Relaxed structures: Mo8CrW

In Mo8CrW, every Cr atom was replaced by Fe or Nb. Each began in the structure of Mo8CrW, and the atoms and the lattice relaxed within its symmetry.

Mo8CrW (P-1), relaxed in BEEF-vdW (VASP):
{"group": "P-1", "cell": {"a": 5.209, "b": 5.213, "c": 6.297, "alpha": 72.42, "beta": 72.52, "gamma": 84.83}, "sites": [["Cr", "1b", 0, 0, 0.5], ["Mo", "2i", 0.1976, 0.6008, 0.3025], ["Mo", "2i", 0.1986, 0.6021, 0.7974], ["Mo", "2i", 0.3979, 0.198, 0.1034], ["Mo", "2i", 0.3991, 0.1982, 0.5985], ["W", "1a", 0, 0, 0]]}

Mo8FeW (P-1), spin-polarized, not the ground state, relaxed in PBEsol (our DFT code):
{"group": "P-1", "cell": {"a": 5.146, "b": 5.148, "c": 6.23, "alpha": 72.45, "beta": 72.58, "gamma": 84.84}, "sites": [["Fe", "1b", 0, 0, 0.5], ["Mo", "2i", 0.1963, 0.5948, 0.3026], ["Mo", "2i", 0.1985, 0.6001, 0.799], ["Mo", "2i", 0.4001, 0.1966, 0.1027], ["Mo", "2i", 0.4039, 0.1983, 0.5994], ["W", "1a", 0, 0, 0]]}

Mo8FeW (P-1), spin-polarized, not the ground state, relaxed in BEEF-vdW (VASP):
{"group": "P-1", "cell": {"a": 5.212, "b": 5.213, "c": 6.31, "alpha": 72.48, "beta": 72.57, "gamma": 84.84}, "sites": [["Fe", "1b", 0, 0, 0.5], ["Mo", "2i", 0.1968, 0.5952, 0.3022], ["Mo", "2i", 0.1983, 0.5998, 0.7992], ["Mo", "2i", 0.4002, 0.1972, 0.1025], ["Mo", "2i", 0.4037, 0.1983, 0.5995], ["W", "1a", 0, 0, 0]]}

Mo8FeW (P-1), spin-polarized, not the ground state, relaxed in HSE06 (our DFT code):
{"group": "P-1", "cell": {"a": 5.175, "b": 5.175, "c": 6.255, "alpha": 72.53, "beta": 72.51, "gamma": 84.89}, "sites": [["Fe", "1b", 0, 0, 0.5], ["Mo", "2i", 0.1968, 0.5919, 0.302], ["Mo", "2i", 0.1994, 0.5978, 0.8007], ["Mo", "2i", 0.4013, 0.1983, 0.1014], ["Mo", "2i", 0.4076, 0.1986, 0.5992], ["W", "1a", 0, 0, 0]]}

Mo8NbW (P-1), relaxed in PBEsol (our DFT code):
{"group": "P-1", "cell": {"a": 5.213, "b": 5.213, "c": 6.296, "alpha": 72.45, "beta": 72.42, "gamma": 84.79}, "sites": [["Mo", "2i", 0.2001, 0.5977, 0.8015], ["Mo", "2i", 0.2027, 0.5997, 0.2983], ["Mo", "2i", 0.4007, 0.2009, 0.6004], ["Mo", "2i", 0.402, 0.2019, 0.0982], ["Nb", "1b", 0, 0, 0.5], ["W", "1a", 0, 0, 0]]}

Mo8NbW (P-1), relaxed in BEEF-vdW (VASP):
{"group": "P-1", "cell": {"a": 5.275, "b": 5.275, "c": 6.372, "alpha": 72.43, "beta": 72.48, "gamma": 84.79}, "sites": [["Mo", "2i", 0.2008, 0.4009, 0.6004], ["Mo", "2i", 0.2018, 0.4021, 0.0981], ["Mo", "2i", 0.4005, 0.7975, 0.7016], ["Mo", "2i", 0.4024, 0.8, 0.1984], ["Nb", "1b", 0, 0, 0.5], ["W", "1a", 0, 0, 0]]}

Mo8NbW (P-1), relaxed in HSE06 (our DFT code):
{"group": "P-1", "cell": {"a": 5.218, "b": 5.22, "c": 6.311, "alpha": 72.55, "beta": 72.55, "gamma": 84.87}, "sites": [["Mo", "2i", 0.2004, 0.5971, 0.8017], ["Mo", "2i", 0.2032, 0.5989, 0.2982], ["Mo", "2i", 0.4015, 0.2013, 0.6003], ["Mo", "2i", 0.4026, 0.2023, 0.0978], ["Nb", "1b", 0, 0, 0.5], ["W", "1a", 0, 0, 0]]}

Mo8NbW (P-1), held on the lattice of Mo8CrW, relaxed in r2SCAN (our DFT code):
{"group": "P-1", "cell": {"a": 5.18, "b": 5.183, "c": 6.26, "alpha": 72.45, "beta": 72.54, "gamma": 84.84}, "sites": [["Mo", "2i", 0.2001, 0.5975, 0.8015], ["Mo", "2i", 0.2026, 0.5995, 0.2984], ["Mo", "2i", 0.4009, 0.2009, 0.6003], ["Mo", "2i", 0.4022, 0.2019, 0.0982], ["Nb", "1b", 0, 0, 0.5], ["W", "1a", 0, 0, 0]]}

Mo8NbW (P-1), held on the lattice of Mo8CrW, relaxed in PBEsol (our DFT code):
{"group": "P-1", "cell": {"a": 5.146, "b": 5.151, "c": 6.222, "alpha": 72.4, "beta": 72.52, "gamma": 84.82}, "sites": [["Mo", "2i", 0.2, 0.5977, 0.8013], ["Mo", "2i", 0.2026, 0.5998, 0.2986], ["Mo", "2i", 0.4006, 0.2008, 0.6003], ["Mo", "2i", 0.4019, 0.2019, 0.0985], ["Nb", "1b", 0, 0, 0.5], ["W", "1a", 0, 0, 0]]}

Mo8NbW (P-1), held on the lattice of Mo8CrW, relaxed in BEEF-vdW (VASP):
{"group": "P-1", "cell": {"a": 5.209, "b": 5.213, "c": 6.297, "alpha": 72.42, "beta": 72.52, "gamma": 84.83}, "sites": [["Mo", "2i", 0.2, 0.5976, 0.8014], ["Mo", "2i", 0.2024, 0.5995, 0.2986], ["Mo", "2i", 0.4009, 0.2007, 0.6003], ["Mo", "2i", 0.4021, 0.2017, 0.0984], ["Nb", "1b", 0, 0, 0.5], ["W", "1a", 0, 0, 0]]}

Mo8NbW (P-1), held on the lattice of Mo8CrW, relaxed in HSE06 (our DFT code):
{"group": "P-1", "cell": {"a": 5.149, "b": 5.16, "c": 6.234, "alpha": 72.5, "beta": 72.62, "gamma": 84.79}, "sites": [["Mo", "2i", 0.2012, 0.4014, 0.6001], ["Mo", "2i", 0.2022, 0.4025, 0.098], ["Mo", "2i", 0.401, 0.797, 0.7016], ["Mo", "2i", 0.4029, 0.7996, 0.1985], ["Nb", "1b", 0, 0, 0.5], ["W", "1a", 0, 0, 0]]}
